Relaxed structures: Na4MoWO8

A uniaxial stress strained Na4MoWO8 along [110]. Positive strain is tensile. The atoms and the rest of the lattice relaxed, so that the only stress is the imposed one.

Na4MoWO8 (F-43m), -1.2% uniaxial strain along [110], relaxed in r2SCAN (VASP):
{"group": "Imm2", "cell": {"a": 6.336, "b": 6.44, "c": 9.093}, "sites": [["Mo", "2b", 0, 0.5, 0.2505], ["Na", "4c", 0.2495, 0.5, 0.6252], ["Na", "4d", 0, 0.2503, 0.8749], ["O", "4c", 0.2282, 0.5, 0.364], ["O", "4c", 0.2303, 0, 0.3849], ["O", "4d", 0, 0.2275, 0.6133], ["O", "4d", 0, 0.2747, 0.1377], ["W", "2a", 0, 0, 0.4995]]}

Na4MoWO8 (F-43m), -1.2% uniaxial strain along [110], relaxed in PBEsol (VASP):
{"group": "Imm2", "cell": {"a": 6.362, "b": 6.468, "c": 9.128}, "sites": [["Mo", "2b", 0, 0.5, 0.7495], ["Na", "4c", 0.2496, 0.5, 0.3748], ["Na", "4d", 0, 0.2503, 0.1253], ["O", "4c", 0.2273, 0.5, 0.6365], ["O", "4c", 0.2296, 0, 0.6147], ["O", "4d", 0, 0.2268, 0.3871], ["O", "4d", 0, 0.2757, 0.8617], ["W", "2a", 0, 0, 0.5004]]}

Na4MoWO8 (F-43m), +1.2% uniaxial strain along [110], relaxed in r2SCAN (VASP):
{"group": "Imm2", "cell": {"a": 6.389, "b": 6.49, "c": 9.048}, "sites": [["Mo", "2b", 0, 0.5, 0.2505], ["Na", "4c", 0.2494, 0.5, 0.6251], ["Na", "4d", 0, 0.2504, 0.8749], ["O", "4c", 0.2271, 0.5, 0.3639], ["O", "4c", 0.2292, 0, 0.385], ["O", "4d", 0, 0.2265, 0.6134], ["O", "4d", 0, 0.2757, 0.1377], ["W", "2a", 0, 0, 0.4996]]}

Na4MoWO8 (F-43m), +1.2% uniaxial strain along [110], relaxed in PBEsol (VASP):
{"group": "Imm2", "cell": {"a": 6.413, "b": 6.516, "c": 9.085}, "sites": [["Mo", "2b", 0, 0.5, 0.7495], ["Na", "4c", 0.2494, 0.5, 0.3749], ["Na", "4d", 0, 0.2504, 0.1252], ["O", "4c", 0.2262, 0.5, 0.6365], ["O", "4c", 0.2285, 0, 0.6147], ["O", "4d", 0, 0.2258, 0.387], ["O", "4d", 0, 0.2767, 0.8618], ["W", "2a", 0, 0, 0.5004]]}

Na4MoWO8 (F-43m), +2.4% uniaxial strain along [110], relaxed in r2SCAN (VASP):
{"group": "Imm2", "cell": {"a": 6.365, "b": 6.567, "c": 9.024}, "sites": [["Mo", "2b", 0, 0.5, 0.2509], ["Na", "4c", 0.2492, 0.5, 0.6251], ["Na", "4d", 0, 0.2506, 0.8749], ["O", "4c", 0.2281, 0.5, 0.3647], ["O", "4c", 0.23, 0, 0.3842], ["O", "4d", 0, 0.2246, 0.6126], ["O", "4d", 0, 0.2776, 0.1385], ["W", "2a", 0, 0, 0.4992]]}

Na4MoWO8 (F-43m), +2.4% uniaxial strain along [110], relaxed in PBEsol (VASP):
{"group": "Imm2", "cell": {"a": 6.387, "b": 6.594, "c": 9.064}, "sites": [["Mo", "2b", 0, 0.5, 0.2511], ["Na", "4c", 0.2493, 0.5, 0.6251], ["Na", "4d", 0, 0.2504, 0.8748], ["O", "4c", 0.2271, 0.5, 0.3644], ["O", "4c", 0.2293, 0, 0.3844], ["O", "4d", 0, 0.2238, 0.6122], ["O", "4d", 0, 0.2787, 0.1391], ["W", "2a", 0, 0, 0.4991]]}

Na4MoWO8 (F-43m), +2.4% uniaxial strain along [110], other dimensions held, relaxed in r2SCAN (VASP):
{"group": "Imm2", "cell": {"a": 6.413, "b": 6.567, "c": 9.07}, "sites": [["Mo", "2b", 0, 0.5, 0.2508], ["Na", "4c", 0.2494, 0.5, 0.625], ["Na", "4d", 0, 0.2511, 0.8749], ["O", "4c", 0.2266, 0.5, 0.364], ["O", "4c", 0.2285, 0, 0.3849], ["O", "4d", 0, 0.2244, 0.6126], ["O", "4d", 0, 0.2778, 0.1385], ["W", "2a", 0, 0, 0.4993]]}

Na4MoWO8 (F-43m), +2.4% uniaxial strain along [110], other dimensions held, relaxed in PBEsol (VASP):
{"group": "Imm2", "cell": {"a": 6.439, "b": 6.594, "c": 9.106}, "sites": [["Mo", "2b", 0, 0.5, 0.7491], ["Na", "4c", 0.2493, 0.5, 0.3749], ["Na", "4d", 0, 0.2505, 0.1252], ["O", "4c", 0.2256, 0.5, 0.6363], ["O", "4c", 0.2278, 0, 0.6148], ["O", "4d", 0, 0.2236, 0.3878], ["O", "4d", 0, 0.2788, 0.861], ["W", "2a", 0, 0, 0.5007]]}
